Computed properties of HfNbV2C4 (P2/m)

HfNbV2C4 was built from HfNbTi2C4 (P2/m) by replacing Ti by V.

Structure relaxed by r2SCAN in our DFT code. Relaxed separately: PBEsol (our DFT code).

Computing times, on virtual CPUs of a shared AMD EPYC server
Method | k-points | One run
r2SCAN (our DFT code) | 8×12×8 | 1.7 min on 1 CPU
PBEsol (our DFT code) | 8×12×8 | 64 s on 1 CPU
v2-sregTM (VASP) | 8×12×8 | not given
rSCAN (VASP) | 8×12×8 | not given
HSE06 (our DFT code) | 7×10×7 | 58 s on 6 CPUs
HSEsol+SOC (our DFT code) | 7×10×7 | 7.8 min on 16 CPUs
One run is the wall time to compute the 8-atom cell from scratch, at fixed geometry with those k-points, plus any analysis of its bands, orbitals and charges, which differs between methods.

The formation energy's elemental references include diamond-cubic C. The resistivity is only the part that phonons cause in a perfect, ordered crystal, by the Boltzmann equation with harmonic phonons and no thermal expansion. In tests, half of 74 compounds measured 1.1 to 2 times r2SCAN's value, or 1.2 to 2.1 times PBEsol's, in part from their defects. A quarter measured more, carbides often several times as much, and a few about a third less than was computed. Spin-orbit coupling is left out, and can matter with Hf: in tests with Ta, W, Re, Ir and Pt, leaving it out put the resistivity 4 to 36% low. The mean over directions is the inverse of the mean conductivity, and is near a polycrystal's value.

Property | Method and value
Formation energy (eV/atom) | r2SCAN gives −0.686, PBEsol gives −0.613
Volume per atom (Å³) | r2SCAN gives 10.37, PBEsol gives 10.15
Resistivity from phonons at 300 K (mean over directions), in μΩ cm | PBEsol gives 38.9
Bulk modulus (GPa) | PBEsol gives 298

It has no band gap in r2SCAN, and the states at the Fermi level are mainly V d. It has none in HSE06 or HSEsol+SOC either.

At 0 K, r2SCAN finds an imaginary vibration in a supercell of 128 atoms, which may only come from too few k-points, though PBEsol finds no imaginary vibration in a supercell of 128 atoms.

{"space_group": "P2/m (No. 10)", "abc_angstrom": [5.315, 3.091, 5.356], "angles": [90, 109.55, 90], "sites": [["C", "2m", 0.7329, 0, 0.2479], ["C", "2n", 0.2695, 0.5, 0.2601], ["V", "1e", 0.5, 0.5, 0], ["V", "1g", 0.5, 0, 0.5], ["Nb", "1f", 0, 0.5, 0.5], ["Hf", "1a", 0, 0, 0]]}